Relaxed structures: CaMnF6

Films of CaMnF6 were cut with (010) or (100) faces. Each has the bulk's composition, and bare surfaces. Indices refer to the conventional cell of the ordered crystal (C2/m). The in-plane lattice was held at the bulk's, and all atoms relaxed.

CaMnF6 (C2/m), spin-polarized, relaxed in HSE06:
{"group": "C2/m", "cell": {"a": 9.715, "b": 5.732, "c": 5.615, "beta": 125.2}, "sites": [["Ca", "2a", 0, 0, 0], ["F", "4i", 0.22, 0.5, 0.6423], ["F", "8j", 0.0387, 0.2782, 0.7584], ["Mn", "2d", 0, 0.5, 0.5]]}

CaMnF6 (C2/m), spin-polarized, relaxed in r2SCAN:
{"group": "C2/m", "cell": {"a": 9.419, "b": 5.726, "c": 5.469, "beta": 124.75}, "sites": [["Ca", "2a", 0, 0, 0], ["F", "4i", 0.22, 0.5, 0.6056], ["F", "8j", 0.0556, 0.2773, 0.7742], ["Mn", "2d", 0, 0.5, 0.5]]}

The (010) surface of CaMnF6 (C2/m), 8.6 Å film, spin-polarized, relaxed in HSE06:
24
Lattice="7.9501 0.0122 0 -0.0191 5.6219 0 0 0 21.2575" pbc="T T F"
F 0.255 1.586 6.508
F 7.676 4.048 6.508
F 6.107 2.467 7.711
Mn -0.01 2.811 7.702
F 1.824 3.167 7.711
Ca 3.966 2.817 7.947
F 0.253 1.565 9.043
F 7.678 4.069 9.043
F 3.569 1.203 9.346
F 4.363 4.431 9.346
Ca 0 0 10.629
Mn 3.975 0.006 10.629
F 5.661 0.573 10.629
F 2.27 5.061 10.629
F 3.569 1.203 11.911
F 4.363 4.431 11.911
F 0.253 1.565 12.215
F 7.678 4.069 12.215
Ca 3.966 2.817 13.311
F 6.107 2.467 13.547
F 1.824 3.167 13.547
Mn -0.01 2.811 13.556
F 0.255 1.586 14.75
F 7.676 4.048 14.75

The (010) surface of CaMnF6 (C2/m), 8.6 Å film, spin-polarized, relaxed in PBEsol:
24
Lattice="7.8176 -0.0004 0 -0.0275 5.5311 0 0 0 21.2575" pbc="T T F"
F 0.325 1.551 6.51
F 7.465 3.98 6.51
F 5.99 2.311 7.716
Mn -0.014 2.766 7.707
F 1.8 3.22 7.716
Ca 3.895 2.765 7.975
F 0.314 1.534 9.053
F 7.476 3.997 9.053
F 3.413 1.169 9.343
F 4.377 4.362 9.343
Ca 0 0 10.629
Mn 3.909 0 10.629
F 5.562 0.682 10.629
F 2.229 4.849 10.629
F 3.413 1.169 11.915
F 4.377 4.362 11.915
F 0.314 1.534 12.205
F 7.476 3.997 12.205
Ca 3.895 2.765 13.283
F 5.99 2.311 13.542
F 1.8 3.22 13.542
Mn -0.014 2.766 13.551
F 0.325 1.551 14.747
F 7.465 3.98 14.747

The (010) surface of CaMnF6 (C2/m), 8.6 Å film, spin-polarized, relaxed in r2SCAN:
24
Lattice="7.7394 -0.032 0 -0.0495 5.4678 0 0 0 21.2575" pbc="T T F"
F 0.402 1.544 6.508
F 7.287 3.892 6.508
F 5.938 2.138 7.724
Mn -0.025 2.734 7.705
F 1.752 3.298 7.724
Ca 3.845 2.718 7.934
F 0.381 1.527 9.048
F 7.308 3.909 9.048
F 3.349 1.142 9.344
F 4.341 4.293 9.344
Ca 0 0 10.629
Mn 3.87 -0.016 10.629
F 5.508 0.705 10.629
F 2.182 4.73 10.629
F 3.349 1.142 11.914
F 4.341 4.293 11.914
F 0.381 1.527 12.209
F 7.308 3.909 12.209
Ca 3.845 2.718 13.323
F 5.938 2.138 13.533
F 1.752 3.298 13.533
Mn -0.025 2.734 13.552
F 0.402 1.544 14.749
F 7.287 3.892 14.749

The (100) surface of CaMnF6 (C2/m), 11.7 Å film, spin-polarized, relaxed in HSE06:
24
Lattice="5.6221 0 0 0 5.7327 0 0 0 24.27" pbc="T T F"
F 5.297 0 6.385
F 1.266 1.282 7.873
F 1.266 4.451 7.873
Mn 5.621 0 8.084
F 4.366 1.29 8.338
Ca 2.785 2.866 8.275
F 4.366 4.443 8.338
F 0.326 0 9.899
F 2.264 2.866 10.412
F 3.993 1.596 11.78
F 3.993 4.136 11.78
Ca 5.583 0 12.135
Mn 2.772 2.866 12.135
F 1.551 1.596 12.49
F 1.551 4.136 12.49
F 3.28 2.866 13.858
F 5.218 0 14.371
F 1.178 1.29 15.932
F 1.178 4.443 15.932
Ca 2.759 2.866 15.995
Mn 5.545 0 16.186
F 4.278 1.282 16.397
F 4.278 4.451 16.397
F 0.247 0 17.885

The (100) surface of CaMnF6 (C2/m), 11.7 Å film, spin-polarized, relaxed in PBEsol:
24
Lattice="5.5312 0 0 0 5.7071 0 0 0 24.27" pbc="T T F"
F 5.09 0 6.461
F 1.244 1.286 7.855
F 1.244 4.421 7.855
Mn 5.52 0 8.142
Ca 2.719 2.854 8.357
F 4.282 1.294 8.474
F 4.282 4.413 8.474
F 0.424 0 9.94
F 2.081 2.854 10.45
F 3.923 1.579 11.688
F 3.923 4.128 11.688
Ca 5.493 0 12.135
Mn 2.727 2.854 12.135
F 1.531 1.579 12.582
F 1.531 4.128 12.582
F 3.373 2.854 13.82
F 5.03 0 14.33
F 1.172 1.294 15.796
F 1.172 4.413 15.796
Ca 2.735 2.854 15.913
Mn 5.465 0 16.128
F 4.21 1.286 16.415
F 4.21 4.421 16.415
F 0.364 0 17.809

The (100) surface of CaMnF6 (C2/m), 11.7 Å film, spin-polarized, relaxed in r2SCAN:
24
Lattice="5.4679 0 0 0 5.7271 0 0 0 24.27" pbc="T T F"
F 5.007 0 6.546
F 1.304 1.285 7.849
F 1.304 4.442 7.849
Mn 0.068 0 8.2
Ca 2.761 2.864 8.409
F 4.321 1.295 8.604
F 4.321 4.432 8.604
F 0.594 0 9.973
F 1.982 2.864 10.477
F 3.872 1.589 11.634
F 3.872 4.138 11.634
Ca 5.43 0 12.135
Mn 2.696 2.864 12.135
F 1.52 1.589 12.636
F 1.52 4.138 12.636
F 3.41 2.864 13.793
F 4.798 0 14.297
F 1.071 1.295 15.666
F 1.071 4.432 15.666
Ca 2.631 2.864 15.861
Mn 5.324 0 16.07
F 4.088 1.285 16.421
F 4.088 4.442 16.421
F 0.385 0 17.724
